Crystal record: Bi4AsTeSe3Br (Cm)

This crystal was modelled from Bi4AsTe4Br (C2/m; itself made from Bi2Te2Se by substitution) by replacing 75% of the Te by Se in an ordered pattern.

Structure relaxed by PBE+D3(BJ) in the program GPAW. Relaxed separately: the machine-learned potential PET-OMat-S+D3(BJ).

Computing times, on virtual CPUs of a shared server
Method | k-points | One run
PBE+D3(BJ) (GPAW) | 6×3×6 | 2.9 min on 6 CPUs
PET-OMat-S+D3(BJ) | n/a | under 1 s on 1 CPU
One run is the wall time to compute the 10-atom cell from scratch, at fixed geometry with those k-points, plus any analysis of its bands, orbitals and charges, which differs between methods.

Spin-orbit coupling is left out of the properties listed below, though the crystal holds Bi and Te. The formation energy's elemental references include the Br2 molecule.

The crystal is monoclinic (Cm). Its primitive cell in extended XYZ format, in Å:
10
Lattice="0 4.1853 0 -0.7966 0 7.2969 9.6721 -2.0926 -0.0058" pbc="T T T"
As 9.226 0 3.665
Br 9.6 2.093 0.042
Se 6.09 0 0.832
Se 5.609 2.093 4.48
Se 2.733 2.093 6.516
Te 3.48 0 2.92
Bi 7.437 2.093 2.269
Bi 1.942 2.093 1.458
Bi 7.103 0 5.662
Bi 1.226 0 4.957

Band gap (eV): PBE+D3(BJ) gives 0.11
Formation energy (eV/atom): PBE+D3(BJ) gives −0.291, PET-OMat-S+D3(BJ) gives −0.284
Volume per atom (Å³): PBE+D3(BJ) gives 29.54, PET-OMat-S+D3(BJ) gives 29.81
Bulk modulus (GPa): PET-OMat-S+D3(BJ) gives 28

The PBE+D3(BJ) gap is so narrow that the bands may be crossed or inverted.

At 0 K, PET-OMat-S+D3(BJ) finds no imaginary vibration in a supercell of 80 atoms. Its PBE+D3(BJ) energy of mixing from Bi4AsTe4Br and Bi4AsSe4Br in the C2/m structure is +4 meV/atom.